Relaxed structures: BiRu2AsO6

Biaxial strain was applied to BiRu2AsO6 in the (0001) plane. Positive strain is tensile. Indices refer to the conventional cell of the ordered crystal (R3). The atoms and the rest of the lattice relaxed, so that the only stress is the imposed one.

BiRu2AsO6 (R3), -1% biaxial strain in the (0001) plane, relaxed in PBEsol (VASP):
{"group": "R3", "cell": {"a": 5.57, "c": 12.81}, "sites": [["As", "3a", 0, 0, 0.9882], ["Bi", "3a", 0, 0, 0.5237], ["O", "9b", 0.0296, 0.4076, 0.0445], ["O", "9b", 0.0435, 0.6088, 0.5495], ["Ru", "3a", 0, 0, 0.2831], ["Ru", "3a", 0, 0, 0.7692]]}

BiRu2AsO6 (R3), -0.5% biaxial strain in the (0001) plane, relaxed in PBEsol (VASP):
{"group": "R3", "cell": {"a": 5.598, "c": 12.72}, "sites": [["As", "3a", 0, 0, 0.9885], ["Bi", "3a", 0, 0, 0.5247], ["O", "9b", 0.0295, 0.4087, 0.0444], ["O", "9b", 0.0442, 0.6092, 0.5496], ["Ru", "3a", 0, 0, 0.2826], ["Ru", "3a", 0, 0, 0.7686]]}

BiRu2AsO6 (R3), +0.5% biaxial strain in the (0001) plane, relaxed in PBEsol (VASP):
{"group": "R3", "cell": {"a": 5.654, "c": 12.566}, "sites": [["As", "3a", 0, 0, 0.9889], ["Bi", "3a", 0, 0, 0.5256], ["O", "9b", 0.0286, 0.4101, 0.044], ["O", "9b", 0.0453, 0.6103, 0.5499], ["Ru", "3a", 0, 0, 0.2821], ["Ru", "3a", 0, 0, 0.768]]}

BiRu2AsO6 (R3), +1% biaxial strain in the (0001) plane, relaxed in PBEsol (VASP):
{"group": "R3", "cell": {"a": 5.682, "c": 12.509}, "sites": [["As", "3a", 0, 0, 0.9888], ["Bi", "3a", 0, 0, 0.5257], ["O", "9b", 0.0284, 0.4114, 0.044], ["O", "9b", 0.0458, 0.6104, 0.55], ["Ru", "3a", 0, 0, 0.2818], ["Ru", "3a", 0, 0, 0.7678]]}

BiRu2AsO6 (R3), +1% biaxial strain in the (0001) plane, other dimensions held, relaxed in PBEsol (VASP):
{"group": "R3", "cell": {"a": 5.682, "c": 12.643}, "sites": [["As", "3a", 0, 0, 0.9867], ["Bi", "3a", 0, 0, 0.5242], ["O", "9b", 0.0281, 0.4125, 0.0445], ["O", "9b", 0.0451, 0.6093, 0.5502], ["Ru", "3a", 0, 0, 0.283], ["Ru", "3a", 0, 0, 0.768]]}
